Relaxed structures: Ba2AlNbO6

A uniaxial stress strained Ba2AlNbO6 along [111]. Positive strain is tensile. The atoms and the rest of the lattice relaxed, so that the only stress is the imposed one.

Ba2AlNbO6 (Fm-3m), +1% uniaxial strain along [111], relaxed in r2SCAN:
{"group": "R-3m", "cell": {"a": 5.629, "c": 13.953}, "sites": [["Al", "3a", 0, 0, 0], ["Ba", "6c", 0, 0, 0.2504], ["Nb", "3b", 0, 0, 0.5], ["O", "18h", 0.0031, 0.5016, 0.7493]]}

Ba2AlNbO6 (Fm-3m), +1% uniaxial strain along [111], relaxed in PBEsol:
{"group": "R-3m", "cell": {"a": 5.6, "c": 13.883}, "sites": [["Al", "3a", 0, 0, 0], ["Ba", "6c", 0, 0, 0.2504], ["Nb", "3b", 0, 0, 0.5], ["O", "18h", 0.0032, 0.5016, 0.7493]]}

Ba2AlNbO6 (Fm-3m), +2% uniaxial strain along [111], relaxed in r2SCAN:
{"group": "R-3m", "cell": {"a": 5.619, "c": 14.091}, "sites": [["Al", "3a", 0, 0, 0], ["Ba", "6c", 0, 0, 0.2507], ["Nb", "3b", 0, 0, 0.5], ["O", "18h", 0.0031, 0.5015, 0.7494]]}

Ba2AlNbO6 (Fm-3m), +2% uniaxial strain along [111], relaxed in PBEsol:
{"group": "R-3m", "cell": {"a": 5.589, "c": 14.02}, "sites": [["Al", "3a", 0, 0, 0], ["Ba", "6c", 0, 0, 0.2508], ["Nb", "3b", 0, 0, 0.5], ["O", "18h", 0.0032, 0.5016, 0.7494]]}

Ba2AlNbO6 (Fm-3m), +3% uniaxial strain along [111], relaxed in r2SCAN:
{"group": "R-3m", "cell": {"a": 5.609, "c": 14.229}, "sites": [["Al", "3a", 0, 0, 0], ["Ba", "6c", 0, 0, 0.2511], ["Nb", "3b", 0, 0, 0.5], ["O", "18h", 0.003, 0.5015, 0.7496]]}

Ba2AlNbO6 (Fm-3m), +3% uniaxial strain along [111], relaxed in PBEsol:
{"group": "R-3m", "cell": {"a": 5.579, "c": 14.158}, "sites": [["Al", "3a", 0, 0, 0], ["Ba", "6c", 0, 0, 0.2512], ["Nb", "3b", 0, 0, 0.5], ["O", "18h", 0.0031, 0.5016, 0.7496]]}

Ba2AlNbO6 (Fm-3m), +3% uniaxial strain along [111], other dimensions held, relaxed in r2SCAN:
{"group": "R-3m", "cell": {"a": 5.64, "c": 14.229}, "sites": [["Al", "3a", 0, 0, 0], ["Ba", "6c", 0, 0, 0.2509], ["Nb", "3b", 0, 0, 0.5], ["O", "18h", 0.0025, 0.5013, 0.7497]]}

Ba2AlNbO6 (Fm-3m), +3% uniaxial strain along [111], other dimensions held, relaxed in PBEsol:
{"group": "R-3m", "cell": {"a": 5.611, "c": 14.158}, "sites": [["Al", "3a", 0, 0, 0], ["Ba", "6c", 0, 0, 0.251], ["Nb", "3b", 0, 0, 0.5], ["O", "18h", 0.0026, 0.5013, 0.7497]]}
